Relaxed structures: V2CrB6

In V2CrB6, every V atom was replaced by Mn or Nb. Each began in the structure of V2CrB6, and the atoms and the lattice relaxed within its symmetry.

V2CrB6 (P6/mmm), spin-polarized, relaxed in LDA (GPAW) (doubtful):
{"group": "P6/mmm", "cell": {"a": 5.111, "c": 2.941}, "sites": [["B", "6k", 0, 0.3327, 0.5], ["Cr", "1a", 0, 0, 0], ["V", "2c", "1/3", "2/3", 0]]}

Nb2CrB6 (P6/mmm), spin-polarized, relaxed in LDA (GPAW):
{"group": "P6/mmm", "cell": {"a": 5.233, "c": 3.195}, "sites": [["B", "6k", 0, 0.3277, 0.5], ["Cr", "1a", 0, 0, 0], ["Nb", "2c", "1/3", "2/3", 0]]}

Nb2CrB6 (P6/mmm), held on the lattice of V2CrB6, spin-polarized, relaxed in PBEsol (VASP):
{"group": "P6/mmm", "cell": {"a": 5.14, "c": 2.991}, "sites": [["B", "6k", 0, 0.326, 0.5], ["Cr", "1a", 0, 0, 0], ["Nb", "2c", "1/3", "2/3", 0]]}
